Relaxed structures: Cu2CdSiS2Se2

In Cu2CdSiS2Se2, every Cu atom was replaced by Li or Au. Each began in the structure of Cu2CdSiS2Se2, and the atoms and the lattice relaxed within its symmetry.

Cu2CdSiS2Se2 (C2), relaxed in PBEsol+D3 (GPAW):
{"group": "C2", "cell": {"a": 11.716, "b": 5.501, "c": 5.512, "beta": 117.03}, "sites": [["Cd", "2a", 0, 0.4948, 0], ["Cu", "4c", 0.2499, 0.4974, 0.7232], ["S", "4c", 0.1284, 0.2292, 0.4039], ["Se", "4c", 0.1357, 0.7824, 0.8582], ["Si", "2b", 0, 0.0167, 0.5]]}

Cu2CdSiS2Se2 (C2), relaxed in LDA (SIESTA):
{"group": "C2", "cell": {"a": 11.707, "b": 5.503, "c": 5.521, "beta": 117.17}, "sites": [["Cd", "2a", 0, 0.4943, 0], ["Cu", "4c", 0.2497, 0.4975, 0.7177], ["S", "4c", 0.1289, 0.2295, 0.4034], ["Se", "4c", 0.1367, 0.7816, 0.8599], ["Si", "2b", 0, 0.0182, 0.5]]}

Li2CdSiS2Se2 (C2), relaxed in PBEsol (our DFT code):
{"group": "C2", "cell": {"a": 12.423, "b": 5.567, "c": 5.552, "beta": 115.52}, "sites": [["Cd", "2a", 0, 0.5009, 0], ["Li", "4c", 0.2496, 0.9953, 0.2771], ["S", "4c", 0.117, 0.2258, 0.3935], ["Se", "4c", 0.1285, 0.7854, 0.8445], ["Si", "2b", 0, 0.0159, 0.5]]}

Li2CdSiS2Se2 (C2), relaxed in r2SCAN (our DFT code):
{"group": "C2", "cell": {"a": 12.471, "b": 5.619, "c": 5.604, "beta": 115.73}, "sites": [["Cd", "2a", 0, 0.4987, 0], ["Li", "4c", 0.2497, 0.9971, 0.2748], ["S", "4c", 0.1167, 0.2238, 0.3964], ["Se", "4c", 0.1269, 0.7867, 0.8429], ["Si", "2b", 0, 0.0157, 0.5]]}

Li2CdSiS2Se2 (C2), relaxed in LDA (SIESTA):
{"group": "C2", "cell": {"a": 12.218, "b": 5.518, "c": 5.503, "beta": 115.73}, "sites": [["Cd", "2a", 0, 0.5002, 0], ["Li", "4c", 0.2497, 0.9949, 0.276], ["S", "4c", 0.1192, 0.2274, 0.3934], ["Se", "4c", 0.1308, 0.7841, 0.848], ["Si", "2b", 0, 0.0168, 0.5]]}

Au2CdSiS2Se2 (C2), unstable to distortion according to a learned potential, relaxed in PBEsol (our DFT code):
{"group": "C2", "cell": {"a": 12.756, "b": 5.328, "c": 5.867, "beta": 112.67}, "sites": [["Au", "4c", 0.2224, 0.5057, 0.5949], ["Cd", "2a", 0, 0.5417, 0], ["S", "4c", 0.099, 0.2022, 0.3357], ["Se", "4c", 0.1318, 0.7918, 0.8338], ["Si", "2b", 0, 0.9886, 0.5]]}

Au2CdSiS2Se2 (C2), unstable to distortion according to a learned potential, relaxed in r2SCAN (our DFT code):
{"group": "C2", "cell": {"a": 12.878, "b": 5.418, "c": 5.943, "beta": 113.05}, "sites": [["Au", "4c", 0.2287, 0.4985, 0.587], ["Cd", "2a", 0, 0.551, 0], ["S", "4c", 0.0961, 0.2065, 0.3387], ["Se", "4c", 0.1292, 0.7893, 0.8246], ["Si", "2b", 0, 0.99, 0.5]]}
